Relaxed structures from a DFT study of interstitial Cr in AlF3 (R-3c)

They can include metastable forms and reference structures, such as a clean host or a free molecule. Learned potentials proposed many of the starting structures, and made any amorphous part.

A periodic cell (16 Al, 1 Cr and 48 F atoms, charge -3, net moment 3 μB), relaxed in HSE06:
65
Lattice="-4.884 -8.4593 0 -9.768 0 0 -4.884 -2.8198 -8.323" pbc="T T T"
Al -7.409 -7.062 -8.301
Al -14.586 -2.815 -8.269
Al -9.835 -2.826 -8.318
Al -12.232 -7.017 -8.246
F -8.773 -3.919 -7.438
F -9.41 -9.81 -7.295
F -13.726 -7.456 -7.338
F -8.813 -7.377 -7.279
F -6.98 -5.661 -7.277
F -6.143 -3.384 -7.262
F -11.267 -3.215 -7.328
F -12.235 -9.854 -7.192
F -16.189 -8.101 -7.198
F -11.871 -5.624 -7.218
F -13.58 -3.831 -7.17
F -14.561 -9.913 -7.139
F -11.143 -7.86 -7.125
Al -14.764 -8.418 -6.198
Al -9.741 -8.423 -6.186
Al -7.329 -4.261 -6.202
Al -12.136 -4.248 -6.132
Al -12.328 -10.148 -5.524
F -10.696 -4.525 -5.272
F -10.735 -9.467 -5.185
F -8.387 -9.035 -5.214
F -13.29 -8.677 -5.247
F -14.952 -6.997 -5.196
F -5.72 -4.624 -5.173
F -10.04 -7.032 -5.122
F -7.562 -6.856 -5.11
F -13.13 -5.314 -5.09
F -12.564 -2.857 -5.095
F -15.708 -9.439 -5.032
Al -8.821 -5.839 -4.563
Cr -8.335 -3.471 -4.217
Al -14.584 -5.652 -4.083
Al -2.478 -1.445 -4.051
F -3.951 -1.786 -3.1
F -6.998 -8.498 -3.001
F -11.722 -8.427 -3.017
F -13.718 -6.786 -3.038
F -8.75 -6.676 -2.95
F -6.268 -6.004 -3.026
F -11.366 -5.847 -3.014
F -4.39 -4.298 -2.997
F -6.366 -2.778 -3.031
F -8.936 -1.865 -3.039
F -11.327 -2.494 -2.944
F -9.406 -4.247 -2.72
Al -12.15 -7.058 -2.139
Al -4.977 -2.845 -2.066
Al -7.317 -7.04 -1.986
Al -9.842 -2.801 -1.913
F -5.359 -1.384 -1.081
F -13.199 -8.107 -0.963
F -8.392 -8.054 -0.986
F -5.882 -7.443 -1.011
F -10.784 -7.319 -0.953
F -7.652 -5.583 -0.995
F -3.506 -3.145 -1.014
F -10.198 -1.383 -0.957
F -12.705 -5.662 -0.939
F -10.832 -3.853 -0.866
F -5.872 -3.874 -0.887
F -8.358 -3.08 -0.868

A periodic cell (16 Al, 1 Cr and 48 F atoms, charge -2, net moment 4 μB), relaxed in HSE06:
65
Lattice="-4.884 -8.4593 0 -9.768 0 0 -4.884 -2.8198 -8.323" pbc="T T T"
Al -7.356 -7.028 -8.278
Al -9.816 -2.897 -8.31
Al -19.446 -11.19 -8.249
Al -12.227 -7.041 -8.243
F -12.381 -9.841 -7.503
F -6.975 -5.512 -7.372
F -9.211 -9.714 -7.346
F -13.665 -7.485 -7.269
F -8.789 -7.309 -7.304
F -8.867 -3.959 -7.324
F -11.286 -3.266 -7.314
F -14.65 -9.958 -7.189
F -11.1 -7.926 -7.192
F -11.843 -5.664 -7.167
F -13.594 -3.875 -7.231
F -16.126 -8.011 -7.135
F -5.994 -3.058 -7.01
Al -14.678 -8.527 -6.167
Al -9.692 -8.364 -6.196
Al -12.219 -4.235 -6.17
Al -7.197 -2.04 -5.996
Al -7.537 -4.886 -5.783
F -10.711 -9.544 -5.364
F -13.227 -9.088 -5.34
F -7.567 -6.527 -5.273
F -8.359 -8.869 -5.151
F -5.786 -4.762 -5.17
F -14.837 -7.164 -5.06
F -10.109 -6.979 -5.143
F -13.164 -5.306 -5.099
F -10.814 -4.517 -5.124
F -12.627 -2.819 -5.139
F -15.712 -9.516 -5.042
Al -14.58 -5.707 -4.06
Al -9.679 -5.554 -4.119
Cr -8.149 -3.255 -4.065
Al -2.491 -1.422 -4.059
F -11.651 -8.37 -3.101
F -11.148 -5.89 -3.084
F -3.957 -1.776 -3.115
F -6.975 -8.47 -3.034
F -13.591 -6.701 -2.999
F -8.756 -6.632 -3.003
F -6.246 -6.039 -3.027
F -4.426 -4.283 -3.044
F -6.367 -2.713 -3.042
F -11.328 -2.483 -2.937
F -8.959 -1.737 -2.92
F -9.448 -4.196 -2.77
Al -12.102 -7.104 -2.104
Al -4.96 -2.848 -2.071
Al -7.336 -7.047 -1.992
Al -9.88 -2.693 -1.839
F -8.418 -8.145 -1.078
F -7.701 -5.535 -1.083
F -3.482 -3.183 -1.057
F -5.377 -1.424 -1.075
F -13.181 -8.134 -1.002
F -10.755 -7.374 -0.982
F -5.861 -7.404 -1.021
F -12.543 -5.646 -0.983
F -10.784 -3.851 -0.87
F -5.894 -3.872 -0.92
F -8.386 -3.085 -0.856
F -10.307 -1.342 -0.821

A periodic cell (16 Al, 1 Cr and 48 F atoms, charge -1, net moment 5 μB), relaxed in HSE06:
65
Lattice="-4.884 -8.4593 0 -9.768 0 0 -4.884 -2.8198 -8.323" pbc="T T T"
Al -14.621 -11.203 -8.307
Al -12.175 -7.027 -8.292
Al -4.921 -2.809 -8.212
F -15.986 -8.117 -7.288
F -11.131 -8.082 -7.28
F -13.6 -7.408 -7.282
F -9.718 -5.684 -7.277
F -7.008 -5.72 -7.261
F -11.994 -5.603 -7.28
F -8.626 -3.602 -7.299
F -11.156 -3.159 -7.266
F -6.283 -3.036 -7.28
F -9.281 -9.881 -7.205
F -14.223 -9.797 -7.247
F -8.573 -7.654 -7.239
F -13.617 -3.851 -7.209
Al -8.428 -5.075 -6.411
Al -9.753 -8.503 -6.198
Al -14.6 -8.413 -6.195
Al -12.201 -4.201 -6.215
F -15.63 -9.468 -5.157
F -10.778 -9.516 -5.159
F -15.03 -6.985 -5.192
F -12.582 -2.784 -5.167
F -8.338 -8.802 -5.1
F -13.188 -8.615 -5.104
F -10.21 -7.127 -5.134
F -13.024 -5.357 -5.097
F -10.807 -4.517 -5.143
F -5.508 -4.453 -5.072
F -7.93 -2.57 -5.078
Cr -7.416 -4.492 -4.3
Al -9.745 -5.66 -4.167
Al -17.056 -9.847 -4.123
Al -12.212 -9.778 -4.118
Al -14.468 -5.626 -4.128
F -6.863 -8.439 -3.085
F -13.588 -6.777 -3.088
F -11.163 -6.019 -3.095
F -6.193 -5.98 -3.064
F -6.266 -2.473 -3.103
F -11.16 -2.423 -3.079
F -3.82 -1.766 -3.079
F -11.699 -8.469 -3.03
F -8.711 -6.7 -3.043
F -4.336 -4.275 -2.963
F -9.43 -4.196 -3.003
F -8.72 -1.641 -2.972
Al -12.18 -7.078 -2.031
Al -7.26 -7.048 -2.029
Al -9.755 -2.751 -2.01
Al -4.828 -2.805 -2.028
F -5.809 -7.344 -1.053
F -12.583 -5.639 -1.069
F -5.909 -3.846 -1.056
F -5.237 -1.34 -1.06
F -13.191 -8.103 -0.963
F -8.315 -8.053 -1.036
F -10.753 -7.333 -0.988
F -7.673 -5.61 -1.031
F -10.748 -3.855 -0.988
F -8.316 -3.173 -1.039
F -3.397 -3.189 -1.021
F -10.172 -1.392 -0.972
Al -12.153 -4.29 -0.005

A periodic cell (16 Al and 48 F atoms), relaxed in HSE06:
64
Lattice="-4.884 -8.4593 0 -9.768 0 0 -4.884 -2.8198 -8.323" pbc="T T T"
Al -4.891 -2.821 -8.316
F -8.991 -7.106 -7.395
F -11.44 -5.578 -7.398
F -8.898 -4.243 -7.392
F -9.42 -9.812 -7.307
F -13.571 -3.861 -7.298
F -6.345 -3.244 -7.309
F -14.214 -9.865 -7.246
F -16.096 -8.146 -7.248
F -11.292 -8.116 -7.209
F -13.664 -7.371 -7.248
F -6.865 -5.716 -7.212
F -11.162 -3.086 -7.214
Al -9.852 -8.483 -6.171
Al -7.271 -4.286 -6.171
Al -12.2 -4.149 -6.17
Al -14.658 -8.458 -6.132
F -8.3 -8.698 -5.367
F -13.156 -5.386 -5.364
F -7.867 -2.839 -5.365
F -10.806 -9.568 -5.193
F -15.699 -9.528 -5.171
F -13.209 -8.83 -5.175
F -15.065 -7.02 -5.174
F -10.219 -7.035 -5.182
F -8.336 -5.334 -5.179
F -10.755 -4.555 -5.19
F -5.854 -4.566 -5.194
F -12.657 -2.781 -5.191
Al -7.418 -9.833 -4.103
Al -14.59 -5.583 -4.104
Al -9.775 -5.639 -4.119
Al -7.319 -1.502 -4.104
F -6.826 -8.4 -3.152
F -4.194 -4.345 -3.185
F -6.558 -2.656 -3.187
F -8.857 -1.701 -3.153
F -3.919 -1.453 -3.186
F -11.787 -8.489 -3.083
F -13.65 -6.816 -3.148
F -8.77 -6.716 -3.101
F -11.22 -5.97 -3.113
F -6.304 -5.954 -3.079
F -9.345 -4.223 -3.111
F -11.239 -2.467 -3.075
Al -12.25 -7.061 -2.115
Al -7.308 -7.068 -2.112
Al -9.766 -2.786 -2.113
F -13.231 -8.078 -1.006
F -8.351 -8.127 -0.994
F -5.927 -7.408 -1.009
F -10.805 -7.303 -1.042
F -7.806 -5.695 -1.033
F -12.642 -5.628 -0.999
F -10.702 -3.912 -1.038
F -8.328 -3.164 -1.001
F -10.166 -1.427 -1.006
F -5.884 -4.005 -0.927
F -3.356 -3.092 -0.93
F -5.419 -1.357 -0.93
Al -4.884 -2.815 -0.157
Al -9.821 -8.329 -0.03
Al -12.083 -4.255 -0.026
Al -7.416 -4.323 -0.023

A periodic cell (16 Al, 1 Cr and 48 F atoms, charge +2, net moment 4 μB), relaxed in HSE06:
65
Lattice="-4.884 -8.4593 0 -9.768 0 0 -4.884 -2.8198 -8.323" pbc="T T T"
Al -14.66 -11.245 -8.302
Al -9.752 -11.232 -8.299
Al -17.083 -7.062 -8.285
Al -12.195 -7.043 -8.261
F -14.213 -9.844 -7.272
F -9.297 -9.844 -7.289
F -16.095 -8.129 -7.272
F -11.171 -8.125 -7.325
F -13.652 -7.372 -7.308
F -8.76 -7.345 -7.273
F -11.794 -5.615 -7.305
F -13.644 -3.876 -7.288
F -8.748 -3.857 -7.255
F -11.193 -3.142 -7.279
F -6.876 -5.646 -7.244
F -6.3 -3.122 -7.246
Al -9.733 -8.458 -6.273
Al -14.67 -8.435 -6.257
Al -12.208 -4.19 -6.254
Al -7.311 -4.225 -6.3
F -15.635 -9.504 -5.193
F -10.776 -9.514 -5.241
F -8.331 -8.764 -5.199
F -13.228 -8.738 -5.211
F -10.228 -7.077 -5.236
F -15.068 -7.015 -5.207
F -13.205 -5.274 -5.214
F -10.783 -4.579 -5.204
F -12.619 -2.795 -5.201
F -8.338 -5.229 -5.129
F -5.934 -4.547 -5.127
F -7.705 -2.835 -5.095
Al -17.077 -9.834 -4.197
Al -12.192 -9.712 -4.222
Al -9.86 -5.723 -4.208
Al -14.577 -5.644 -4.176
F -6.201 -2.437 -3.162
F -11.781 -8.441 -3.101
F -6.872 -8.431 -3.133
F -13.65 -6.705 -3.103
F -8.744 -6.68 -3.138
F -11.227 -5.988 -3.12
F -6.337 -5.908 -3.115
F -9.398 -4.289 -3.076
F -4.467 -4.209 -3.096
Cr -7.444 -3.976 -3.135
F -11.179 -2.457 -3.137
F -8.671 -1.851 -3.111
F -3.814 -1.713 -3.103
Al -7.329 -7.1 -2.057
Al -12.22 -7.029 -2.036
Al -4.738 -2.762 -2.028
Al -9.879 -2.739 -2.01
F -7.723 -5.573 -1.113
F -5.938 -3.829 -1.12
F -8.33 -3.189 -1.125
F -13.227 -8.119 -1.046
F -8.341 -8.099 -1.022
F -10.78 -7.368 -1.028
F -5.898 -7.356 -1.025
F -12.639 -5.612 -1.03
F -10.769 -3.873 -1.006
F -3.388 -3.128 -0.994
F -10.214 -1.355 -1.018
F -5.269 -1.392 -1.03

A periodic cell (16 Al, 1 Cr and 48 F atoms, charge -3, net moment 3 μB), relaxed in DD-RSH-CAM:
65
Lattice="-4.884 -8.4593 0 -9.768 0 0 -4.884 -2.8198 -8.323" pbc="T T T"
Al -14.702 -11.274 -8.316
Al -7.407 -7.06 -8.302
Al -14.595 -2.806 -8.255
Al -12.239 -7.031 -8.245
F -8.702 -3.829 -7.454
F -13.698 -7.537 -7.365
F -9.518 -9.803 -7.303
F -8.765 -7.467 -7.281
F -7.072 -5.661 -7.277
F -6.117 -3.424 -7.258
F -11.188 -3.32 -7.339
F -12.22 -9.849 -7.177
F -16.135 -8.026 -7.222
F -12.046 -5.634 -7.213
F -14.606 -9.908 -7.132
F -11.115 -7.808 -7.138
F -13.532 -3.694 -7.137
Al -14.765 -8.403 -6.212
Al -9.748 -8.436 -6.203
Al -7.319 -4.254 -6.226
Al -12.132 -4.246 -6.14
Al -12.334 -10.11 -5.53
F -13.325 -8.697 -5.279
F -10.725 -4.65 -5.336
F -10.788 -9.392 -5.204
F -8.44 -9.114 -5.227
F -14.873 -6.974 -5.223
F -5.789 -4.687 -5.162
F -9.945 -7.07 -5.141
F -7.524 -6.941 -5.094
F -13.191 -5.183 -5.071
F -12.391 -2.836 -5.101
F -15.745 -9.335 -5.036
Al -8.747 -5.916 -4.577
Cr -8.372 -3.474 -4.208
Al -14.595 -5.651 -4.086
Al -2.475 -1.425 -4.062
F -13.67 -6.707 -3.051
F -3.905 -1.891 -3.13
F -7.11 -8.499 -2.995
F -11.828 -8.448 -2.954
F -6.229 -6.106 -3.037
F -11.302 -5.956 -2.992
F -4.499 -4.318 -2.974
F -6.331 -2.726 -3.012
F -8.91 -1.904 -2.996
F -8.689 -6.621 -2.949
F -11.287 -2.366 -2.919
F -9.532 -4.196 -2.773
Al -12.166 -7.062 -2.111
Al -4.971 -2.843 -2.059
Al -7.31 -7.048 -1.982
Al -9.848 -2.79 -1.902
F -5.23 -1.365 -1.099
F -8.437 -7.946 -0.976
F -5.936 -7.548 -1.014
F -7.533 -5.588 -1.003
F -3.549 -3.219 -1.008
F -13.264 -8.003 -0.944
F -10.847 -7.4 -0.918
F -12.621 -5.644 -0.947
F -10.882 -3.76 -0.866
F -5.917 -3.765 -0.853
F -8.402 -3.202 -0.898
F -10.075 -1.402 -0.898

A periodic cell (16 Al, 1 Cr and 48 F atoms, charge -2, net moment 4 μB), relaxed in DD-RSH-CAM:
65
Lattice="-4.884 -8.4593 0 -9.768 0 0 -4.884 -2.8198 -8.323" pbc="T T T"
Al -7.358 -7.04 -8.277
Al -9.797 -2.87 -8.311
Al -9.708 -11.179 -8.245
Al -12.23 -7.045 -8.241
F -12.35 -9.813 -7.479
F -9.319 -9.691 -7.378
F -7.07 -5.54 -7.357
F -8.777 -3.823 -7.358
F -13.626 -7.561 -7.298
F -8.735 -7.384 -7.278
F -11.182 -3.374 -7.293
F -14.684 -9.927 -7.214
F -16.055 -7.938 -7.173
F -11.077 -7.845 -7.187
F -12.006 -5.662 -7.159
F -13.527 -3.72 -7.218
F -5.994 -3.07 -7.025
Al -14.671 -8.512 -6.188
Al -9.712 -8.376 -6.208
Al -12.21 -4.222 -6.173
Al -7.194 -2.062 -6.014
Al -7.531 -5.005 -5.735
F -10.768 -9.507 -5.417
F -13.284 -9.158 -5.38
F -7.47 -6.632 -5.284
F -8.421 -8.954 -5.172
F -15.755 -9.382 -5.052
F -14.712 -7.133 -5.1
F -10.033 -7.019 -5.119
F -13.234 -5.158 -5.088
F -5.84 -4.821 -5.139
F -10.856 -4.644 -5.124
F -12.461 -2.8 -5.145
Al -14.577 -5.71 -4.063
Al -9.714 -5.581 -4.1
Al -2.491 -1.398 -4.075
Cr -8.102 -3.293 -4.019
F -11.751 -8.36 -3.071
F -3.903 -1.892 -3.139
F -7.107 -8.465 -3.036
F -13.532 -6.6 -3.012
F -8.705 -6.536 -2.997
F -6.197 -6.151 -3.047
F -11.102 -5.97 -3.047
F -4.552 -4.305 -3.015
F -6.35 -2.662 -2.988
F -11.277 -2.366 -2.939
F -8.92 -1.787 -2.876
F -9.538 -4.165 -2.845
Al -12.127 -7.1 -2.078
Al -4.954 -2.848 -2.055
Al -7.334 -7.04 -2.002
Al -9.889 -2.698 -1.842
F -8.473 -7.997 -1.074
F -7.574 -5.533 -1.09
F -3.523 -3.274 -1.051
F -5.232 -1.404 -1.087
F -13.263 -8.044 -1.014
F -10.84 -7.471 -0.954
F -5.928 -7.505 -1.035
F -12.476 -5.653 -0.965
F -10.855 -3.78 -0.901
F -5.937 -3.759 -0.874
F -8.441 -3.201 -0.885
F -10.201 -1.373 -0.781

A periodic cell (16 Al, 1 Cr and 48 F atoms, charge -1, net moment 5 μB), relaxed in DD-RSH-CAM:
65
Lattice="-4.884 -8.4593 0 -9.768 0 0 -4.884 -2.8198 -8.323" pbc="T T T"
Al -14.623 -11.216 -8.301
Al -12.166 -7.025 -8.287
Al -4.898 -2.81 -8.238
F -15.936 -7.992 -7.282
F -11.074 -7.979 -7.276
F -13.526 -7.53 -7.276
F -9.721 -5.65 -7.256
F -7.114 -5.707 -7.282
F -12.069 -5.618 -7.266
F -8.609 -3.57 -7.303
F -11.098 -3.271 -7.27
F -6.221 -3.161 -7.333
F -14.362 -9.82 -7.224
F -9.41 -9.848 -7.245
F -8.545 -7.673 -7.223
F -13.538 -3.734 -7.207
Al -8.453 -5.019 -6.403
Al -9.748 -8.486 -6.207
Al -14.604 -8.413 -6.193
Al -12.186 -4.212 -6.215
F -15.696 -9.355 -5.153
F -10.83 -9.406 -5.173
F -14.919 -6.98 -5.202
F -12.449 -2.792 -5.168
F -8.394 -8.915 -5.123
F -13.258 -8.711 -5.085
F -10.097 -7.125 -5.12
F -13.081 -5.253 -5.089
F -10.849 -4.629 -5.14
F -5.57 -4.538 -5.068
F -7.798 -2.578 -5.098
Al -9.752 -5.658 -4.157
Cr -7.435 -4.456 -4.192
Al -17.059 -9.851 -4.129
Al -12.2 -9.783 -4.123
Al -14.484 -5.626 -4.124
F -7.015 -8.44 -3.087
F -13.536 -6.677 -3.081
F -11.116 -6.104 -3.09
F -6.177 -6.079 -3.098
F -6.198 -2.38 -3.117
F -11.091 -2.313 -3.081
F -3.756 -1.879 -3.089
F -11.81 -8.463 -3.034
F -8.676 -6.594 -3.019
F -4.466 -4.281 -2.956
F -9.536 -4.207 -3.011
F -8.644 -1.78 -2.982
Al -12.178 -7.069 -2.028
Al -7.265 -7.045 -2.03
Al -9.751 -2.768 -2.013
Al -4.832 -2.802 -2.032
F -5.861 -7.456 -1.082
F -12.475 -5.641 -1.05
F -5.117 -1.332 -1.076
F -13.236 -8.012 -0.976
F -8.369 -7.937 -1.008
F -10.807 -7.441 -0.985
F -7.534 -5.607 -1.03
F -10.823 -3.75 -0.999
F -5.968 -3.725 -1.048
F -8.385 -3.295 -1.023
F -3.468 -3.284 -1.019
F -10.02 -1.397 -0.986
Al -12.168 -4.278 0

A periodic cell (16 Al, 1 Cr and 48 F atoms, charge +2, atomic moments summing to 3.6 μB), relaxed in r2SCAN:
65
Lattice="-4.884 -8.4593 0 -9.768 0 0 -4.884 -2.8198 -8.323" pbc="T T T"
Al -19.503 -11.257 -8.311
Al -14.669 -11.25 -8.291
Al -17.062 -7.052 -8.309
Al -12.212 -7.034 -8.267
F -9.32 -9.855 -7.286
F -14.182 -9.848 -7.292
F -16.09 -8.141 -7.294
F -11.181 -8.107 -7.313
F -13.664 -7.356 -7.317
F -8.756 -7.354 -7.303
F -11.752 -5.607 -7.318
F -6.874 -5.638 -7.259
F -13.635 -3.897 -7.278
F -11.21 -3.1 -7.279
F -6.3 -3.142 -7.265
F -8.784 -3.879 -7.242
Al -14.668 -8.454 -6.28
Al -9.735 -8.45 -6.264
Al -12.178 -4.194 -6.264
Al -7.327 -4.213 -6.302
F -15.627 -9.532 -5.213
F -10.775 -9.499 -5.213
F -8.313 -8.781 -5.214
F -13.219 -8.719 -5.25
F -15.072 -7.033 -5.24
F -10.184 -7.043 -5.227
F -13.152 -5.304 -5.223
F -10.741 -4.546 -5.216
F -12.637 -2.826 -5.197
F -8.29 -5.256 -5.133
F -5.92 -4.568 -5.113
F -7.685 -2.824 -5.123
Al -17.07 -9.867 -4.206
Al -12.231 -9.712 -4.211
Al -14.526 -5.698 -4.231
Al -9.811 -5.67 -4.186
F -6.336 -6.059 -3.163
F -6.888 -8.494 -3.117
F -11.777 -8.384 -3.139
F -13.634 -6.692 -3.102
F -8.744 -6.69 -3.104
F -11.202 -5.931 -3.117
F -9.268 -4.213 -3.126
Cr -7.069 -4.208 -3.115
F -4.592 -4.206 -3.13
F -11.196 -2.495 -3.142
F -6.337 -2.354 -3.073
F -8.743 -1.732 -3.141
F -3.859 -1.722 -3.137
Al -9.812 -2.756 -2.066
Al -7.348 -7.172 -2.036
Al -12.188 -7.016 -2.045
Al -4.756 -2.722 -2.02
F -7.694 -5.606 -1.115
F -5.923 -3.862 -1.144
F -8.29 -3.173 -1.118
F -8.335 -8.175 -1.005
F -13.199 -8.107 -1.04
F -10.745 -7.358 -1.041
F -5.894 -7.385 -1.034
F -12.633 -5.602 -1.05
F -10.743 -3.879 -1.036
F -3.387 -3.126 -1.028
F -10.186 -1.384 -1.025
F -5.304 -1.398 -1

A periodic cell (16 Al, 1 Cr and 48 F atoms, charge -1, atomic moments summing to 4 μB), relaxed in r2SCAN:
65
Lattice="-4.884 -8.4593 0 -9.768 0 0 -4.884 -2.8198 -8.323" pbc="T T T"
Al -14.618 -11.2 -8.307
Al -12.178 -7.025 -8.294
Al -4.924 -2.808 -8.212
F -14.205 -9.792 -7.253
F -15.992 -8.132 -7.286
F -11.137 -8.086 -7.279
F -13.608 -7.392 -7.28
F -9.717 -5.686 -7.277
F -6.993 -5.719 -7.27
F -11.985 -5.597 -7.289
F -8.625 -3.608 -7.303
F -11.152 -3.146 -7.253
F -6.293 -3.02 -7.268
F -9.27 -9.88 -7.207
F -8.573 -7.649 -7.237
F -13.624 -3.857 -7.211
Al -8.411 -5.077 -6.415
Al -9.753 -8.502 -6.198
Al -14.599 -8.413 -6.195
Al -12.202 -4.201 -6.217
F -15.623 -9.481 -5.156
F -10.774 -9.526 -5.159
F -15.039 -6.986 -5.187
F -12.595 -2.787 -5.165
F -8.336 -8.797 -5.1
F -13.181 -8.61 -5.107
F -10.218 -7.125 -5.133
F -13.027 -5.372 -5.111
F -10.809 -4.514 -5.137
F -5.501 -4.429 -5.063
F -7.946 -2.578 -5.074
Cr -7.411 -4.5 -4.321
Al -9.745 -5.657 -4.162
Al -17.058 -9.849 -4.122
Al -12.211 -9.779 -4.117
Al -14.466 -5.627 -4.127
F -6.85 -8.436 -3.089
F -13.592 -6.786 -3.089
F -11.171 -6.01 -3.094
F -6.196 -5.964 -3.061
F -6.276 -2.486 -3.103
F -11.172 -2.436 -3.074
F -3.829 -1.755 -3.078
F -11.689 -8.471 -3.029
F -8.723 -6.71 -3.036
F -4.319 -4.275 -2.963
F -9.422 -4.195 -3.002
F -8.734 -1.629 -2.982
Al -12.18 -7.08 -2.031
Al -7.261 -7.047 -2.029
Al -4.827 -2.806 -2.025
Al -9.757 -2.749 -2.009
F -5.804 -7.336 -1.052
F -12.595 -5.642 -1.069
F -5.902 -3.86 -1.056
F -5.252 -1.342 -1.056
F -13.189 -8.116 -0.964
F -8.308 -8.066 -1.038
F -10.751 -7.326 -0.987
F -7.686 -5.61 -1.03
F -10.733 -3.867 -0.982
F -8.307 -3.158 -1.046
F -3.389 -3.182 -1.021
F -10.185 -1.39 -0.97
Al -12.149 -4.294 -0.007

A periodic cell (16 Al, 1 Cr and 48 F atoms, charge +2, net moment 4 μB), relaxed in DD-RSH-CAM:
65
Lattice="-4.884 -8.4593 0 -9.768 0 0 -4.884 -2.8198 -8.323" pbc="T T T"
Al -14.66 -11.247 -8.307
Al -9.75 -11.235 -8.302
Al -17.083 -7.058 -8.294
Al -12.2 -7.037 -8.26
F -14.347 -9.848 -7.271
F -9.439 -9.844 -7.285
F -16.025 -8.007 -7.276
F -11.112 -8.008 -7.316
F -13.586 -7.482 -7.302
F -8.691 -7.465 -7.274
F -11.915 -5.614 -7.298
F -7.009 -5.639 -7.25
F -13.574 -3.761 -7.285
F -8.687 -3.75 -7.259
F -11.124 -3.257 -7.279
F -6.236 -3.232 -7.251
Al -9.738 -8.456 -6.265
Al -14.67 -8.436 -6.255
Al -7.313 -4.218 -6.3
Al -12.204 -4.19 -6.25
F -15.709 -9.391 -5.197
F -10.836 -9.406 -5.226
F -13.295 -8.867 -5.208
F -8.396 -8.879 -5.198
F -10.077 -7.058 -5.231
F -14.949 -7.016 -5.205
F -13.275 -5.157 -5.211
F -10.838 -4.674 -5.197
F -12.489 -2.794 -5.204
F -8.385 -5.123 -5.122
F -6.003 -4.645 -5.118
F -7.594 -2.836 -5.098
Al -17.081 -9.839 -4.192
Al -12.198 -9.731 -4.212
Al -9.844 -5.702 -4.196
Al -14.582 -5.645 -4.177
F -11.911 -8.449 -3.098
F -7.002 -8.432 -3.132
F -13.586 -6.593 -3.103
F -8.67 -6.556 -3.137
F -11.147 -6.086 -3.113
F -6.292 -5.988 -3.118
F -9.426 -4.259 -3.089
F -4.615 -4.211 -3.099
Cr -7.425 -4.018 -3.127
F -6.214 -2.399 -3.149
F -11.109 -2.349 -3.142
F -8.613 -1.957 -3.111
F -3.771 -1.834 -3.116
Al -7.327 -7.095 -2.058
Al -12.213 -7.027 -2.041
Al -4.763 -2.767 -2.038
Al -9.863 -2.744 -2.019
F -7.601 -5.563 -1.122
F -6.003 -3.735 -1.122
F -8.379 -3.283 -1.124
F -13.287 -7.998 -1.042
F -8.403 -7.982 -1.023
F -10.843 -7.482 -1.03
F -5.956 -7.462 -1.029
F -12.509 -5.615 -1.031
F -10.833 -3.766 -1.018
F -3.479 -3.249 -0.999
F -10.071 -1.363 -1.022
F -5.156 -1.391 -1.037
